Relaxed structures: Ni

In pure Ni, one Ni atom in 27 was replaced by Fe, Zn or Cd. All runs used one cell of 27 atoms, in which the atoms and the lattice relaxed.

Cd substituting for Ni in Ni (Fm-3m), 1 in 27, spin-polarized, relaxed in PBEsol:
{"group": "Fm-3m", "cell": {"a": 10.488}, "sites": [["Cd", "4a", 0, 0, 0], ["Ni", "24e", 0, 0, 0.333], ["Ni", "32f", 0.1667, 0.1667, 0.3333], ["Ni", "48h", 0, 0.1705, 0.1705]]}
